Relaxed structures: BeS

Biaxial strain was applied to BeS in the (001) plane. Positive strain is tensile. The atoms and the rest of the lattice relaxed, so that the only stress is the imposed one.

BeS (F-43m), relaxed in MS-PBEl (VASP):
{"group": "F-43m", "cell": {"a": 4.887}, "sites": [["Be", "4a", 0, 0, 0], ["S", "4d", 0.25, 0.25, 0.75]]}

BeS (F-43m), -3% biaxial strain in the (001) plane, relaxed in r2SCAN (VASP):
{"group": "I-4m2", "cell": {"a": 3.342, "c": 4.984}, "sites": [["Be", "2a", 0, 0, 0], ["S", "2d", 0, 0.5, 0.75]]}

BeS (F-43m), -3% biaxial strain in the (001) plane, relaxed in PBEsol (Quantum ESPRESSO):
{"group": "I-4m2", "cell": {"a": 3.317, "c": 4.953}, "sites": [["Be", "2a", 0, 0, 0], ["S", "2d", 0, 0.5, 0.75]]}

BeS (F-43m), -3% biaxial strain in the (001) plane, relaxed in MS-PBEl (VASP):
{"group": "I-4m2", "cell": {"a": 3.352, "c": 4.993}, "sites": [["Be", "2a", 0, 0, 0], ["S", "2d", 0, 0.5, 0.75]]}

BeS (F-43m), -1.5% biaxial strain in the (001) plane, relaxed in r2SCAN (VASP):
{"group": "I-4m2", "cell": {"a": 3.394, "c": 4.929}, "sites": [["Be", "2a", 0, 0, 0], ["S", "2d", 0, 0.5, 0.75]]}

BeS (F-43m), -1.5% biaxial strain in the (001) plane, relaxed in PBEsol (Quantum ESPRESSO):
{"group": "I-4m2", "cell": {"a": 3.369, "c": 4.895}, "sites": [["Be", "2a", 0, 0, 0], ["S", "2d", 0, 0.5, 0.75]]}

BeS (F-43m), -1.5% biaxial strain in the (001) plane, relaxed in MS-PBEl (VASP):
{"group": "I-4m2", "cell": {"a": 3.404, "c": 4.939}, "sites": [["Be", "2a", 0, 0, 0], ["S", "2d", 0, 0.5, 0.75]]}

BeS (F-43m), +1.5% biaxial strain in the (001) plane, relaxed in r2SCAN (VASP):
{"group": "I-4m2", "cell": {"a": 3.497, "c": 4.814}, "sites": [["Be", "2a", 0, 0, 0], ["S", "2c", 0, 0.5, 0.25]]}

BeS (F-43m), +1.5% biaxial strain in the (001) plane, relaxed in PBEsol (Quantum ESPRESSO):
{"group": "I-4m2", "cell": {"a": 3.471, "c": 4.776}, "sites": [["Be", "2a", 0, 0, 0], ["S", "2c", 0, 0.5, 0.25]]}

BeS (F-43m), +1.5% biaxial strain in the (001) plane, relaxed in MS-PBEl (VASP):
{"group": "I-4m2", "cell": {"a": 3.507, "c": 4.832}, "sites": [["Be", "2a", 0, 0, 0], ["S", "2c", 0, 0.5, 0.25]]}

BeS (F-43m), +3% biaxial strain in the (001) plane, relaxed in r2SCAN (VASP):
{"group": "I-4m2", "cell": {"a": 3.549, "c": 4.754}, "sites": [["Be", "2a", 0, 0, 0], ["S", "2d", 0, 0.5, 0.75]]}

BeS (F-43m), +3% biaxial strain in the (001) plane, relaxed in PBEsol (Quantum ESPRESSO):
{"group": "I-4m2", "cell": {"a": 3.523, "c": 4.713}, "sites": [["Be", "2a", 0, 0, 0], ["S", "2d", 0, 0.5, 0.75]]}

BeS (F-43m), +3% biaxial strain in the (001) plane, relaxed in MS-PBEl (VASP):
{"group": "I-4m2", "cell": {"a": 3.559, "c": 4.775}, "sites": [["Be", "2a", 0, 0, 0], ["S", "2d", 0, 0.5, 0.75]]}

BeS (F-43m), +3% biaxial strain in the (001) plane, other dimensions held, relaxed in r2SCAN (VASP):
{"group": "I-4m2", "cell": {"a": 3.549, "c": 4.873}, "sites": [["Be", "2a", 0, 0, 0], ["S", "2d", 0, 0.5, 0.75]]}

BeS (F-43m), +3% biaxial strain in the (001) plane, other dimensions held, relaxed in PBEsol (Quantum ESPRESSO):
{"group": "I-4m2", "cell": {"a": 3.523, "c": 4.836}, "sites": [["Be", "2a", 0, 0, 0], ["S", "2d", 0, 0.5, 0.75]]}

BeS (F-43m), +3% biaxial strain in the (001) plane, other dimensions held, relaxed in MS-PBEl (VASP):
{"group": "I-4m2", "cell": {"a": 3.559, "c": 4.887}, "sites": [["Be", "2a", 0, 0, 0], ["S", "2d", 0, 0.5, 0.75]]}
